Relaxed structures: Y4InS2

One point defect at a time was put into Y4InS2: Y vacancy (4-fold site); S interstitial; Y interstitial. The perfect cell has 28 atoms. Its lattice was held, and the atoms relaxed.

Y4InS2 (P21/m), relaxed in r2SCAN:
{"group": "P2_1/m", "cell": {"a": 3.956, "b": 13.529, "c": 6.869, "beta": 106.74}, "sites": [["In", "2e", 0.1078, 0.75, 0.2157], ["S", "4f", 0.366, 0.5579, 0.7321], ["Y", "2a", 0, 0, 0], ["Y", "2e", 0.4269, 0.75, 0.8541], ["Y", "4f", 0.2661, 0.116, 0.5318]]}

Y4InS2 (P21/m), relaxed in PBEsol:
{"group": "P2_1/m", "cell": {"a": 3.9, "b": 13.381, "c": 6.777, "beta": 106.72}, "sites": [["In", "2e", 0.1084, 0.25, 0.2167], ["S", "4f", 0.3662, 0.0588, 0.7324], ["Y", "2a", 0, 0, 0], ["Y", "2e", 0.4274, 0.25, 0.8545], ["Y", "4f", 0.2658, 0.6146, 0.5319]]}

A neutral Y vacancy (4-fold site) in Y4InS2 (P21/m), 28-atom cell, relaxed in r2SCAN:
{"group": "P-1", "cell": {"a": 6.869, "b": 7.913, "c": 14.096, "alpha": 73.7, "beta": 85.36, "gamma": 73.26}, "sites": [["In", "2i", 0.2055, 0.5769, 0.7464], ["In", "2i", 0.2166, 0.0755, 0.7368], ["S", "2i", 0.2659, 0.463, 0.4421], ["S", "2i", 0.2677, 0.9616, 0.4421], ["S", "2i", 0.2756, 0.6499, 0.0589], ["S", "2i", 0.2809, 0.1522, 0.0586], ["Y", "1c", 0, 0.5, 0], ["Y", "2i", 0.0009, 0.2489, 0.4997], ["Y", "2i", 0.1448, 0.5966, 0.2484], ["Y", "2i", 0.1497, 0.0819, 0.2483], ["Y", "2i", 0.4559, 0.6947, 0.8813], ["Y", "2i", 0.4581, 0.1957, 0.8812], ["Y", "2i", 0.4698, 0.3267, 0.6162], ["Y", "2i", 0.4715, 0.8226, 0.6148]]}

A neutral Y vacancy (4-fold site) in Y4InS2 (P21/m), 28-atom cell, relaxed in PBEsol:
{"group": "P-1", "cell": {"a": 6.777, "b": 7.8, "c": 13.938, "alpha": 73.75, "beta": 85.38, "gamma": 73.28}, "sites": [["In", "2i", 0.2073, 0.5765, 0.7464], ["In", "2i", 0.2176, 0.075, 0.7372], ["S", "2i", 0.2653, 0.4638, 0.4412], ["S", "2i", 0.2678, 0.9618, 0.4412], ["S", "2i", 0.2733, 0.6531, 0.0592], ["S", "2i", 0.2776, 0.1505, 0.0591], ["Y", "1c", 0, 0.5, 0], ["Y", "2i", 0.0005, 0.2492, 0.499], ["Y", "2i", 0.1448, 0.5954, 0.2482], ["Y", "2i", 0.1494, 0.0831, 0.2482], ["Y", "2i", 0.4572, 0.1948, 0.883], ["Y", "2i", 0.4575, 0.6931, 0.8831], ["Y", "2i", 0.4693, 0.3278, 0.6145], ["Y", "2i", 0.4718, 0.823, 0.6135]]}

A neutral S interstitial in Y4InS2 (P21/m), 28-atom cell, relaxed in r2SCAN (doubtful: the result may have an error that comes from the set-up or the analysis):
29
Lattice="-1.9782 6.5781 0 7.9127 0 0 -3.9564 0 -13.5292" pbc="T T T"
Y 3.865 0.059 -13.459
S -0.063 4.872 -12.691
S -4.025 4.965 -12.716
Y -2.154 3.231 -11.978
Y 2.021 3.254 -11.982
In -0.045 1.5 -10.948
In 3.869 1.314 -10.273
Y -3.904 5.646 -9.986
Y -0.189 5.606 -10.021
S -0.068 0.71 -8.625
Y -1.99 2.759 -8.358
Y 1.857 2.765 -8.35
S -0.056 4.544 -7.479
S 3.874 4.545 -7.476
Y 1.913 6.323 -6.57
Y -2.056 6.177 -6.298
S -2.048 1.561 -5.893
S 1.911 1.558 -5.901
Y -0.06 3.306 -5.08
Y 3.879 3.274 -5.103
In 1.93 5.086 -3.396
Y 1.88 0.843 -3.27
Y 5.894 0.879 -3.26
In -2.068 5.033 -3.301
Y -0.048 3.501 -1.505
Y 3.866 3.484 -1.489
S 1.906 1.768 -0.732
S 5.87 1.805 -0.727
Y 1.934 6.544 -0.105

A neutral S interstitial in Y4InS2 (P21/m), 28-atom cell, relaxed in PBEsol (doubtful: the result may have an error that comes from the set-up or the analysis):
29
Lattice="-1.9501 6.4908 0 7.8003 0 0 -3.9001 0 -13.3809" pbc="T T T"
Y 3.807 0.066 -13.325
S -3.961 4.928 -12.564
S -0.069 4.828 -12.533
Y -2.121 3.202 -11.863
Y 1.991 3.236 -11.866
In -0.038 1.489 -10.838
In 3.813 1.312 -10.171
Y -0.183 5.534 -9.893
Y -3.852 5.571 -9.869
S -0.067 0.677 -8.542
Y -1.952 2.704 -8.233
Y 1.821 2.712 -8.226
S -0.058 4.476 -7.399
S 3.821 4.464 -7.409
Y 1.888 6.23 -6.521
Y -2.03 6.077 -6.244
S -2.014 1.522 -5.814
S 1.878 1.513 -5.822
Y 3.82 3.212 -5.067
Y -0.058 3.248 -5.038
In 1.907 5.008 -3.368
In -2.043 4.955 -3.268
Y 1.854 0.828 -3.227
Y 5.809 0.87 -3.218
Y -0.047 3.478 -1.468
Y 3.81 3.452 -1.45
S 1.876 1.76 -0.728
S 5.789 1.8 -0.724
Y 1.909 6.474 -0.123

A neutral Y interstitial in Y4InS2 (P21/m), 28-atom cell, relaxed in r2SCAN:
29
Lattice="-1.9782 6.5781 0 7.9127 0 0 -3.9564 0 -13.5292" pbc="T T T"
S -3.91 4.771 -12.889
S -0.008 4.793 -12.764
Y 2.035 3.083 -12.092
Y -1.969 3.06 -11.967
In 0.142 1.308 -10.756
Y -4.222 5.335 -10.333
Y 0.029 5.639 -10.153
In 4.014 1.479 -10.099
Y -1.324 0.673 -8.414
Y 1.736 2.913 -8.379
Y -2.119 3.548 -8.29
S 0.032 4.881 -7.507
S 3.689 4.851 -7.478
Y 1.863 6.546 -6.499
Y -1.808 6.406 -6.113
S -2.02 1.741 -5.996
S 1.988 1.829 -5.919
Y -0.064 3.457 -5.207
Y 3.965 3.507 -5.141
Y 5.889 0.893 -3.393
Y 2.015 0.951 -3.352
In 1.947 5.107 -3.344
In -1.962 5.136 -3.248
Y 0.006 3.396 -1.616
Y 3.97 3.44 -1.563
S 1.982 1.722 -0.771
S 5.952 1.697 -0.844
Y -1.974 6.51 -0.058
Y 1.999 6.533 -0.104

A neutral Y interstitial in Y4InS2 (P21/m), 28-atom cell, relaxed in PBEsol:
29
Lattice="-1.9501 6.4908 0 7.8003 0 0 -3.9001 0 -13.3809" pbc="T T T"
S -3.863 4.725 -12.74
S -0.002 4.732 -12.605
Y 2.021 3.044 -11.971
Y -1.958 3.039 -11.862
In 0.127 1.284 -10.677
Y -4.197 5.276 -10.205
In 3.96 1.456 -9.973
Y 0.029 5.552 -10.03
Y -1.182 0.632 -8.286
Y 1.723 2.88 -8.255
Y -2.102 3.457 -8.195
S 0.006 4.803 -7.422
S 3.633 4.781 -7.423
Y 1.839 6.488 -6.51
Y -1.781 6.306 -6.008
S -1.982 1.733 -5.935
S 1.954 1.798 -5.835
Y -0.053 3.415 -5.15
Y 3.894 3.464 -5.108
Y 5.804 0.897 -3.364
Y 1.981 0.939 -3.311
In 1.923 5.046 -3.317
In -1.948 5.058 -3.194
Y 0.008 3.354 -1.582
Y 3.899 3.398 -1.523
S 1.953 1.697 -0.766
S 5.86 1.681 -0.845
Y 1.97 6.436 -0.121
Y 5.848 6.435 -0.056
